Monoclinic VMnSi4 from first principles

The starting structure is that of WSi2 (I4/mmm), with W replaced by equal parts of V and Mn in one ordered arrangement.

Quantum ESPRESSO relaxed the cell in PBEsol, with GBRV 1.5 ultrasoft PBEsol pseudopotentials, cutoffs of 40 Ry for the orbitals and 320 Ry for the density, and Gaussian smearing of 0.1 eV. A copy was also relaxed with the machine-learned potential MACE-MPA-0.

Computing times, on virtual CPUs of a shared server
Method | k-points | One run
PBEsol (Quantum ESPRESSO) | 13×13×6 | 1.8 min on 8 CPUs
MACE-MPA-0 | n/a | under 1 s on 1 CPU
One run is the wall time to compute the 6-atom cell from scratch, at fixed geometry with those k-points, plus any analysis of its bands, orbitals and charges, which differs between methods.

The density of states is a broadened average over interpolated bands, and can be 20% or more from the value at the Fermi level itself. The properties listed below are for a state with no moment on Mn. The formation energy's elemental references include antiferromagnetic fcc Mn.

{"space_group": "C2/m (No. 12)", "abc_angstrom": [8.123, 3.066, 6.156], "angles": [90, 112.28, 90], "sites": [["Si", "4i", 0.3349, 0, 0.1696], ["Si", "4i", 0.6626, 0, 0.3326], ["V", "2a", 0, 0, 0], ["Mn", "2c", 0, 0, 0.5]]}

Formation energy (eV/atom): PBEsol gives −0.520, MACE-MPA-0 gives −0.413
Volume per atom (Å³): PBEsol gives 11.82, MACE-MPA-0 gives 12.04
Bulk modulus (GPa): MACE-MPA-0 gives 194
Density of states at E_F (states/eV per atom): PBEsol gives 0.34

It has no band gap in PBEsol, and the states at the Fermi level are mainly Mn d and V d.

At 0 K, MACE-MPA-0 finds no imaginary vibration in a supercell of 48 atoms.